Computed properties of CaMgIn (P-62m)

The starting structure is a calculated one from the Open Quantum Materials Database.

We optimised the atoms and lattice with plane-wave r2SCAN in our DFT code, keeping the symmetry. For comparison we relaxed it with PBEsol (our DFT code) and the machine-learned potential PET-OMAD-S.

Computing times, on virtual CPUs of a shared AMD EPYC server
Method | k-points | One run
r2SCAN (our DFT code) | 5×5×8 | 70 s on 1 CPU
r2SCAN (VASP) | 5×5×8 | not given
PBEsol (our DFT code) | 5×5×8 | 38 s on 1 CPU
r2SCAN+SOC (our DFT code) | 5×5×8 | 79 s on 2 CPUs
r2SCAN-L (VASP) | 5×5×8 | not given
HSE06 (our DFT code) | 5×5×8 | 63 s on 8 CPUs
PET-OMAD-S | n/a | under 1 s on 1 CPU
One run is the wall time to compute the 9-atom cell from scratch, at fixed geometry with those k-points, plus any analysis of its bands, orbitals and charges, which differs between methods.

The density of states is a broadened average over interpolated bands, and can be 20% or more from the value at the Fermi level itself.

Property | r2SCAN | PBEsol | PET-OMAD-S
Formation energy (eV/atom) | −0.416 | −0.365 | −0.361
Volume per atom (Å³) | 27.41 | 26.68 | 26.61
Bulk modulus (GPa) | n/a | n/a | 36
Density of states at E_F (states/eV per atom) | 0.52 | 0.56 | n/a
Highest phonon at Γ (cm⁻¹) | n/a | 210 | 212

It has no band gap in r2SCAN. It has none in HSE06 either. With 6×6×10 k-points in place of 5×5×8, r2SCAN gives a density of states at E_F of 0.60 states/eV per atom.

At 0 K, PET-OMAD-S finds no imaginary vibration in a supercell of 72 atoms.

{"space_group": "P-62m (No. 189)", "abc_angstrom": [8.041, 8.041, 4.406], "angles": [90, 90, 120], "sites": [["Mg", "3g", 0, 0.7533, 0.5], ["Ca", "3f", 0, 0.4132, 0], ["In", "1a", 0, 0, 0], ["In", "2d", 0.3333, 0.6667, 0.5]]}